Relaxed structures: Sc3Pt2Ag3

Films of Sc3Pt2Ag3 with (10-10) faces were cut to different thicknesses. Each has the bulk's composition, and bare surfaces. Indices refer to the conventional cell of the ordered crystal (P-62m). The in-plane lattice was held at the bulk's, and all atoms relaxed.

Sc3Pt2Ag3 (P-62m), relaxed in PBEsol:
{"group": "P-62m", "cell": {"a": 7.217, "c": 3.248}, "sites": [["Ag", "3g", 0, 0.2252, 0.5], ["Pt", "2d", "1/3", "2/3", 0.5], ["Sc", "3f", 0, 0.5852, 0]]}

The (10-10) surface of Sc3Pt2Ag3 (P-62m), 6.3 Å film, relaxed in r2SCAN:
8
Lattice="3.2843 0 0 0 7.2826 0 0 0 18.1812" pbc="T T F"
Sc 0 5.308 6.747
Pt 1.642 0.057 6.979
Ag 1.642 2.767 7.582
Sc 0 0.454 9.091
Ag 1.642 5.13 9.091
Ag 1.642 2.767 10.6
Pt 1.642 0.057 11.202
Sc 0 5.308 11.434

The (10-10) surface of Sc3Pt2Ag3 (P-62m), 6.3 Å film, relaxed in PBEsol:
8
Lattice="3.2481 0 0 0 7.2168 0 0 0 18.1812" pbc="T T F"
Sc 0 5.228 6.766
Pt 1.624 0.045 6.999
Ag 1.624 2.74 7.62
Sc 0 0.489 9.091
Ag 1.624 5.136 9.091
Ag 1.624 2.74 10.561
Pt 1.624 0.045 11.182
Sc 0 5.228 11.416

The (10-10) surface of Sc3Pt2Ag3 (P-62m), 12.5 Å film, relaxed in r2SCAN:
16
Lattice="3.2843 0 0 0 7.2826 0 0 0 24.4338" pbc="T T F"
Sc 0 5.286 6.806
Pt 1.642 0.047 6.958
Ag 1.642 2.816 7.58
Sc 0 0.568 9.035
Ag 1.642 5.21 9.171
Ag 1.642 2.774 10.476
Pt 1.642 7.263 11.142
Sc 0 5.165 11.756
Sc 0 1.524 12.678
Pt 1.642 3.622 13.292
Ag 1.642 6.416 13.958
Ag 1.642 1.569 15.263
Sc 0 4.21 15.398
Ag 1.642 6.457 16.854
Pt 1.642 3.688 17.475
Sc 0 1.645 17.628

The (10-10) surface of Sc3Pt2Ag3 (P-62m), 12.5 Å film, relaxed in PBEsol:
16
Lattice="3.2481 0 0 0 7.2168 0 0 0 24.4338" pbc="T T F"
Sc 0 5.212 6.85
Pt 1.624 0.038 6.997
Ag 1.624 2.78 7.636
Sc 0 0.587 9.057
Ag 1.624 5.181 9.184
Ag 1.624 2.758 10.509
Pt 1.624 7.202 11.146
Sc 0 5.109 11.737
Sc 0 1.5 12.697
Pt 1.624 3.594 13.287
Ag 1.624 6.366 13.925
Ag 1.624 1.573 15.25
Sc 0 4.196 15.377
Ag 1.624 6.388 16.797
Pt 1.624 3.646 17.437
Sc 0 1.604 17.584

The (10-10) surface of Sc3Pt2Ag3 (P-62m), 18.8 Å film, relaxed in r2SCAN:
24
Lattice="3.2843 0 0 0 7.2826 0 0 0 30.6863" pbc="T T F"
Sc 0 5.284 6.753
Pt 1.642 0.048 6.914
Ag 1.642 2.816 7.534
Sc 0 0.557 8.992
Ag 1.642 5.219 9.13
Ag 1.642 2.778 10.434
Pt 1.642 7.279 11.111
Sc 0 5.171 11.709
Sc 0 1.522 12.683
Pt 1.642 3.628 13.239
Ag 1.642 6.467 13.923
Ag 1.642 1.627 15.343
Sc 0 4.227 15.343
Ag 1.642 6.467 16.763
Pt 1.642 3.628 17.447
Sc 0 1.522 18.003
Sc 0 5.171 18.977
Pt 1.642 7.279 19.575
Ag 1.642 2.778 20.252
Ag 1.642 5.219 21.556
Sc 0 0.557 21.694
Ag 1.642 2.816 23.152
Pt 1.642 0.048 23.772
Sc 0 5.284 23.934

The (10-10) surface of Sc3Pt2Ag3 (P-62m), 18.8 Å film, relaxed in PBEsol:
24
Lattice="3.2481 0 0 0 7.2168 0 0 0 30.6863" pbc="T T F"
Sc 0 5.21 6.827
Pt 1.624 0.039 6.981
Ag 1.624 2.779 7.621
Sc 0 0.576 9.043
Ag 1.624 5.19 9.172
Ag 1.624 2.759 10.493
Pt 1.624 7.214 11.146
Sc 0 5.113 11.718
Sc 0 1.496 12.727
Pt 1.624 3.597 13.26
Ag 1.624 6.407 13.928
Ag 1.624 1.624 15.343
Sc 0 4.219 15.343
Ag 1.624 6.407 16.759
Pt 1.624 3.597 17.426
Sc 0 1.496 17.959
Sc 0 5.113 18.968
Pt 1.624 7.214 19.54
Ag 1.624 2.759 20.193
Ag 1.624 5.19 21.514
Sc 0 0.576 21.644
Ag 1.624 2.779 23.065
Pt 1.624 0.039 23.705
Sc 0 5.21 23.859
